Relaxed structures: Ag2LiCl2Br

One point defect at a time was put into Ag2LiCl2Br: Li vacancy; Ag vacancy (next to 3 Br and 3 Cl); Br-on-Ag antisite (next to 6 Cl). The perfect cell has 24 atoms. Its lattice was held, and the atoms relaxed.

A neutral Li vacancy in Ag2LiCl2Br (P3m1), 24-atom cell, spin-polarized, relaxed in PBEsol (VASP):
{"group": "P3m1", "cell": {"a": 7.693, "c": 9.402}, "sites": [["Ag", "1b", "1/3", "2/3", 0.0016], ["Ag", "1c", "2/3", "1/3", 0.3318], ["Ag", "3d", 0.1639, 0.3277, 0.3477], ["Ag", "3d", 0.3299, 0.1649, 0.0016], ["Br", "1c", "2/3", "1/3", 0.8238], ["Br", "3d", 0.1694, 0.3388, 0.8297], ["Cl", "1a", 0, 0, 0.1764], ["Cl", "1b", "1/3", "2/3", 0.5117], ["Cl", "3d", 0.0039, 0.5019, 0.173], ["Cl", "3d", 0.3478, 0.1739, 0.5018], ["Li", "3d", 0.503, 0.0059, 0.6472]]}

A neutral Ag vacancy (next to 3 Br and 3 Cl) in Ag2LiCl2Br (P3m1), 24-atom cell, spin-polarized, relaxed in PBEsol (VASP):
{"group": "P3m1", "cell": {"a": 7.693, "c": 9.402}, "sites": [["Ag", "1b", "1/3", "2/3", 0.3452], ["Ag", "3d", 0.0027, 0.5013, 0.0024], ["Ag", "3d", 0.327, 0.1635, 0.3306], ["Br", "1b", "1/3", "2/3", 0.8135], ["Br", "3d", 0.3348, 0.1674, 0.8297], ["Cl", "1a", 0, 0, 0.5109], ["Cl", "1c", "2/3", "1/3", 0.1764], ["Cl", "3d", 0.1707, 0.3414, 0.1723], ["Cl", "3d", 0.5034, 0.0069, 0.5061], ["Li", "1c", "2/3", "1/3", 0.669], ["Li", "3d", 0.1654, 0.3307, 0.6527]]}
